Orthorhombic Li4TeSeO8 from first principles

This crystal was derived from Li2TeO4 (P4122) by replacing 50% of the Te by Se in an ordered pattern.

How was it computed?
PBEsol: plane-wave DFT (VASP), gave the structure
G0W0@r2SCAN: many-body GW (VASP), at the PBEsol geometry
MACE-MPA-0+D3(BJ): machine-learned potential, relaxed for itself

Computing times, on virtual CPUs of a shared AMD EPYC server
Method | k-points | One run
PBEsol (VASP) | 3×3×2 | 2.6 min on 1 CPU
SCAN (VASP) | 3×3×2 | 4.8 min on 1 CPU
HSE06 (VASP) | 2×2×1 | 3.9 min on 2 CPUs
DD-PBE0 (VASP) | 2×2×1 | 2.2 min on 4 CPUs
G0W0@r2SCAN (VASP) | 2×2×2 | 4.7 min on 16 CPUs
MACE-MPA-0+D3(BJ) | n/a | under 1 s on 1 CPU
One run is the wall time to compute the 28-atom cell from scratch, at fixed geometry with those k-points, plus any analysis of its bands, orbitals and charges, which differs between methods. One run of DD-PBE0 (VASP) leaves out the run for its permittivity.

The G0W0@r2SCAN gap is rough, as its basis and k-mesh aren't fully converged. Spin-orbit coupling is left out of the properties listed below, though the crystal holds Te.

Where are the atoms?
data_Li4TeSeO8
_symmetry_space_group_name_H-M 'P2221'
_symmetry_Int_Tables_number 17
_cell_length_a 5.954
_cell_length_b 5.983
_cell_length_c 8.122
_cell_angle_alpha 90
_cell_angle_beta 90
_cell_angle_gamma 90
loop_
_atom_site_label
_atom_site_fract_x
_atom_site_fract_y
_atom_site_fract_z
Li1 0.2594 0.2524 0.1292
Li2 0.7138 0.5 0
Li3 0.5 0.733 0.25
O1 0.23 0.0121 0.7266
O2 0.0214 0.218 0.5103
O3 0.2384 0.536 0.2391
O4 0.5445 0.217 0.0066
Te1 0 0.7362 0.25
Se1 0.7302 0 0

What is known of its stability?
At 0 K, PBEsol finds no imaginary vibration at the zone centre. Its PBEsol energy of mixing from Li2TeO4 and Li2SeO4 in the P4122 structure is +7 meV/atom.

What does the calculation predict?
Property | PBEsol | G0W0@r2SCAN | MACE-MPA-0+D3(BJ)
Band gap (eV) | 2.15 | 4.81 | n/a
Formation energy (eV/atom) | −1.521 | n/a | −1.652
Volume per atom (Å³) | 10.33 | n/a | 10.39
Mean static permittivity | 9.7 | n/a | n/a
Bulk modulus (GPa) | 76 | n/a | 83

In PBEsol the gap is nearly direct; the valence edge is mainly O p.